Trigonal Pb5S2Se3 from first principles

This crystal was derived from Cd5S2Se3 (R3m; itself made from CdSe by substitution) by replacing Cd by Pb.

Method
We optimised the atoms and lattice with plane-wave r2SCAN in our DFT code, keeping the symmetry. For comparison we relaxed it with the hybrid HSE06 (our DFT code) and PBEsol (our DFT code).

Computing times, on virtual CPUs of a shared AMD EPYC server
Method | k-points | One run
r2SCAN (our DFT code) | 7×7×7 | 2.8 min on 1 CPU
PBEsol (our DFT code) | 7×7×7 | 2.1 min on 1 CPU
r2SCAN+SOC (our DFT code) | 7×7×7 | 1.8 min on 4 CPUs
TM (VASP) | 7×7×7 | not given
HSE06 (our DFT code) | 4×4×4 | 69 s on 4 CPUs
PBEsol0+SOC (our DFT code) | 4×4×4 | 5.1 min on 16 CPUs
One run is the wall time to compute the 10-atom cell from scratch, at fixed geometry with those k-points, plus any analysis of its bands, orbitals and charges, which differs between methods. Semilocal runs correct the energies, forces and stresses of HSE06 (our DFT code) and PBEsol0+SOC (our DFT code) for a coarse k-mesh, and a single run's time leaves them out.

The cell's proportions changed by 41% as it relaxed. A machine-learned potential finds that this structure, once disturbed, distorts and gains at least 148 meV per atom. Spin-orbit coupling is left out of the properties listed below, though the crystal holds Pb. The formation energy's elemental references include the S8 molecule. The HSE06 k-mesh is coarse, which can put its gap about 0.1 eV off.

Structure
The crystal is trigonal (R3m). Its primitive cell in POSCAR format:
Pb5S2Se3
1.0
-4.107 0 0
-2.0535 3.5568 0
2.0535 -1.1856 -25.0408
S Se Pb
2 3 5
Direct
0.448 0.448 0.3439
0.05 0.05 0.1501
0.6496 0.6496 0.9488
0.2482 0.2482 0.7446
0.8468 0.8468 0.5404
0.0035 0.0035 0.0104
0.6021 0.6021 0.8062
0.2007 0.2007 0.602
0.7995 0.7995 0.3986
0.4016 0.4016 0.2049

Properties
Property | r2SCAN | HSE06 | PBEsol
Band gap (eV) | 1.08 | 1.41 | 0.57
Formation energy (eV/atom) | −0.494 | −0.422 | −0.325
Volume per atom (Å³) | 36.58 | 37.09 | 34.96
Harmonic-mean electron mass (m_e) | 0.431 | 0.433 | 0.385
Harmonic-mean hole mass (m_e) | 0.69 | 0.66 | 0.59

In r2SCAN the gap is indirect; the valence edge is mainly Se p and S p. The hybrid PBEsol0+SOC in our DFT code disagrees on the band gap, giving 1.83 eV.

Stability
The polar vibrations of monochalcogenides of Ge, Sn or Pb are sensitive to the pseudopotential, the basis and, with a narrow gap or none, the k-mesh. Under one functional, two programs can differ on them by tens of cm⁻¹, and even on whether the cell is stable, so a difference between methods needn't come from the functional. At 0 K, r2SCAN finds a vibration that is very soft or unstable.